Crystal record: MoWSiGe3 (Cm)

This crystal was modelled from WSi2 (I4/mmm) by replacing 75% of the Si by Ge in an ordered pattern, then making a 2 + 2 superlattice of W and Mo (100) planes ({110} on the underlying tetragonal axes).

Structure relaxed by r2SCAN in our DFT code. Relaxed separately: PBEsol (our DFT code), the machine-learned potential PET-MAD-S 1.6 and r2SCAN-L (VASP).

Computing times, on virtual CPUs of a shared AMD EPYC server
Method | k-points | One run
r2SCAN (our DFT code) | 8×8×4 | 3.2 min on 1 CPU
PBEsol (our DFT code) | 8×8×4 | 2.3 min on 1 CPU
r2SCAN-L (VASP) | 8×8×4 | not given
PET-MAD-S 1.6 | n/a | under 1 s on 1 CPU
One run is the wall time to compute the 12-atom cell from scratch, at fixed geometry with those k-points, plus any analysis of its bands, orbitals and charges, which differs between methods.

r2SCAN-L is an orbital-free form of r2SCAN, which takes the density's Laplacian in place of the kinetic energy density. The density of states is a broadened average over interpolated bands, and can be 20% or more from the value at the Fermi level itself.

The crystal is monoclinic (Cm). Its primitive cell in extended XYZ format, in Å:
12
Lattice="2.317 -4.0425 0 -4.6685 0.0094 0 0.0001 0 -9.3139" pbc="T T T"
Ge -2.355 -1.35 -9.311
Ge -2.359 -1.352 -4.66
Ge -1.212 -3.38 -6.99
Ge -1.209 -3.378 -2.323
Ge 0.015 -2.677 -9.31
Ge 0.009 -2.68 -4.661
Si -1.121 -0.642 -6.986
Si -1.124 -0.644 -2.328
Mo -0.026 -0.015 -9.311
Mo -3.508 -2.011 -6.988
W -0.028 -0.016 -4.66
W -3.508 -2.011 -2.326

At 0 K, PBEsol finds no imaginary vibration at the zone centre.

Property | r2SCAN | PBEsol | PET-MAD-S 1.6 | r2SCAN-L
Formation energy (eV/atom) | −0.067 | −0.217 | −0.062 | 0.007
Volume per atom (Å³) | 14.63 | 14.48 | 14.58 | 14.84
Bulk modulus (GPa) | 193 | 195 | 173 | n/a
Density of states within 0.4 eV of E_F (states/eV per atom) | 0.17 | 0.22 | n/a | 0.21
Shear modulus (GPa) | 166 | 159 | 147 | n/a
Debye temperature from elasticity (K) | 547 | 536 | 514 | n/a

It has no band gap in r2SCAN, and the states at the Fermi level are mainly Mo d and W d.